Relaxed structures: Pt7Cu

The amount of Pb in Pt7Cu was varied, by putting it in place of one Pt atom (next to 2 Cu and 10 Pt) in cells of 64, 32 and 8 atoms. In each cell the atoms and the lattice relaxed.

Pt7Cu (Fm-3m), relaxed in mBEEF (VASP):
{"group": "Fm-3m", "cell": {"a": 7.696}, "sites": [["Cu", "4b", 0, 0, 0.5], ["Pt", "4a", 0, 0, 0], ["Pt", "24d", 0, 0.25, 0.25]]}

Pb substituting for Pt (next to 2 Cu and 10 Pt) in Pt7Cu (Fm-3m), 1.79% Pb, relaxed in r2SCAN (our DFT code):
{"group": "Immm", "cell": {"a": 11.058, "b": 11.078, "c": 15.652}, "sites": [["Cu", "4e", 0.242, 0.5, 0.5], ["Cu", "4f", 0.25, 0, 0.5], ["Cu", "8l", 0, 0.2499, 0.2499], ["Pb", "2a", 0, 0, 0], ["Pt", "2b", 0, 0.5, 0.5], ["Pt", "2c", 0, 0, 0.5], ["Pt", "2d", 0, 0.5, 0], ["Pt", "4g", 0, 0.2537, 0], ["Pt", "4h", 0, 0.2502, 0.5], ["Pt", "4i", 0, 0, 0.25], ["Pt", "4j", 0, 0.5, 0.2496], ["Pt", "8k", 0.25, 0.25, 0.25], ["Pt", "8m", 0.2494, 0.5, 0.2497], ["Pt", "8n", 0.2497, 0.2497, 0.5], ["Pt", "16o", 0.1245, 0.3746, 0.3745], ["Pt", "16o", 0.1249, 0.1249, 0.3749], ["Pt", "16o", 0.1253, 0.3752, 0.1251], ["Pt", "16o", 0.1266, 0.1259, 0.1263]]}

Pb substituting for Pt (next to 2 Cu and 10 Pt) in Pt7Cu (Fm-3m), 1.79% Pb, relaxed in PBEsol (our DFT code):
{"group": "Immm", "cell": {"a": 10.994, "b": 11.017, "c": 15.566}, "sites": [["Cu", "4e", 0.2428, 0.5, 0.5], ["Cu", "4f", 0.2499, 0, 0.5], ["Cu", "8l", 0, 0.2501, 0.25], ["Pb", "2a", 0, 0, 0], ["Pt", "2b", 0, 0.5, 0.5], ["Pt", "2c", 0, 0, 0.5], ["Pt", "2d", 0, 0.5, 0], ["Pt", "4g", 0, 0.2537, 0], ["Pt", "4h", 0, 0.2502, 0.5], ["Pt", "4i", 0, 0, 0.25], ["Pt", "4j", 0, 0.5, 0.2497], ["Pt", "8k", 0.25, 0.25, 0.25], ["Pt", "8m", 0.2494, 0.5, 0.2497], ["Pt", "8n", 0.2498, 0.2499, 0.5], ["Pt", "16o", 0.1245, 0.3747, 0.3746], ["Pt", "16o", 0.1249, 0.125, 0.3749], ["Pt", "16o", 0.1252, 0.3753, 0.125], ["Pt", "16o", 0.1265, 0.1261, 0.1265]]}

Pb substituting for Pt (next to 2 Cu and 10 Pt) in Pt7Cu (Fm-3m), 3.57% Pb, relaxed in r2SCAN (our DFT code):
{"group": "Cmmm", "cell": {"a": 11.071, "b": 11.117, "c": 7.849}, "sites": [["Cu", "4g", 0.2419, 0.5, 0], ["Cu", "4j", 0, 0.2498, 0.5], ["Pb", "2a", 0, 0, 0], ["Pt", "2b", 0, 0.5, 0], ["Pt", "2c", 0, 0.5, 0.5], ["Pt", "2d", 0, 0, 0.5], ["Pt", "4e", 0.25, 0.25, 0], ["Pt", "4f", 0.25, 0.25, 0.5], ["Pt", "4h", 0.249, 0.5, 0.5], ["Pt", "4i", 0, 0.2542, 0], ["Pt", "16r", 0.1247, 0.3749, 0.2514], ["Pt", "16r", 0.1265, 0.1259, 0.2526]]}

Pb substituting for Pt (next to 2 Cu and 10 Pt) in Pt7Cu (Fm-3m), 3.57% Pb, relaxed in PBEsol (our DFT code):
{"group": "Cmmm", "cell": {"a": 11.007, "b": 11.057, "c": 7.803}, "sites": [["Cu", "4g", 0.2427, 0.5, 0], ["Cu", "4j", 0, 0.2501, 0.5], ["Pb", "2a", 0, 0, 0], ["Pt", "2b", 0, 0.5, 0], ["Pt", "2c", 0, 0.5, 0.5], ["Pt", "2d", 0, 0, 0.5], ["Pt", "4e", 0.25, 0.25, 0], ["Pt", "4f", 0.25, 0.25, 0.5], ["Pt", "4h", 0.2491, 0.5, 0.5], ["Pt", "4i", 0, 0.2541, 0], ["Pt", "16r", 0.1247, 0.375, 0.2512], ["Pt", "16r", 0.1264, 0.1261, 0.2529]]}

Pb substituting for Pt (next to 2 Cu and 10 Pt) in Pt7Cu (Fm-3m), 14.3% Pb, relaxed in r2SCAN (our DFT code):
8
Lattice="0 4.0211 4.0211 3.9418 0.0163 4.0047 3.9418 4.0047 0.0163" pbc="T T T"
Pt 0 0 0
Pt 1.971 2.002 0.008
Pt 1.971 0.008 2.002
Pb 0 2.011 2.011
Pt 3.942 2.011 2.011
Pt 1.971 4.013 2.019
Pt 1.971 2.019 4.013
Cu 3.942 4.021 4.021

Pb substituting for Pt (next to 2 Cu and 10 Pt) in Pt7Cu (Fm-3m), 14.3% Pb, relaxed in PBEsol (our DFT code):
8
Lattice="0 3.9971 3.9971 3.9231 0.0191 3.978 3.9231 3.978 0.0191" pbc="T T T"
Pt 0 0 0
Pt 1.962 1.989 0.01
Pt 1.962 0.01 1.989
Pb 0 1.999 1.999
Pt 3.923 1.999 1.999
Pt 1.962 3.988 2.008
Pt 1.962 2.008 3.988
Cu 3.923 3.997 3.997

Pb substituting for Pt (next to 2 Cu and 10 Pt) in Pt7Cu (Fm-3m), 14.3% Pb, relaxed in r2SCAN+rVV10 (our DFT code):
8
Lattice="0 4.0053 4.0053 3.9277 0.0177 3.9876 3.9277 3.9876 0.0177" pbc="T T T"
Pt 0 0 0
Pt 1.964 1.994 0.009
Pt 1.964 0.009 1.994
Pb 0 2.003 2.003
Pt 3.928 2.003 2.003
Pt 1.964 3.996 2.011
Pt 1.964 2.011 3.996
Cu 3.928 4.005 4.005

Pb substituting for Pt (next to 2 Cu and 10 Pt) in Pt7Cu (Fm-3m), 14.3% Pb, relaxed in mBEEF (VASP):
8
Lattice="0 3.971 3.971 3.8993 0.0228 3.9483 3.8993 3.9483 0.0228" pbc="T T T"
Pt 0 0 0
Pt 1.95 1.974 0.011
Pt 1.95 0.011 1.974
Pb 0 1.986 1.986
Pt 3.899 1.986 1.986
Pt 1.95 3.96 1.997
Pt 1.95 1.997 3.96
Cu 3.899 3.971 3.971

Pb substituting for Pt (next to 2 Cu and 10 Pt) in Pt7Cu (Fm-3m), 14.3% Pb, relaxed in HSE06 (our DFT code):
8
Lattice="0 4.0033 4.0033 3.9213 0.0025 4.0008 3.9213 4.0008 0.0025" pbc="T T T"
Pt 0 0 0
Pt 1.961 2 0.001
Pt 1.961 0.001 2
Pb 0 2.002 2.002
Pt 3.921 2.002 2.002
Pt 1.961 4.002 2.003
Pt 1.961 2.003 4.002
Cu 3.921 4.003 4.003

Pb substituting for Pt (next to 2 Cu and 10 Pt) in Pt7Cu (Fm-3m), 14.3% Pb, relaxed in LDA (SIESTA):
8
Lattice="0 3.9815 3.9815 3.8995 0.0226 3.9588 3.8995 3.9588 0.0226" pbc="T T T"
Pt 0 0 0
Pt 1.95 1.979 0.011
Pt 1.95 0.011 1.979
Pb 0 1.991 1.991
Pt 3.9 1.991 1.991
Pt 1.95 3.97 2.002
Pt 1.95 2.002 3.97
Cu 3.9 3.981 3.981
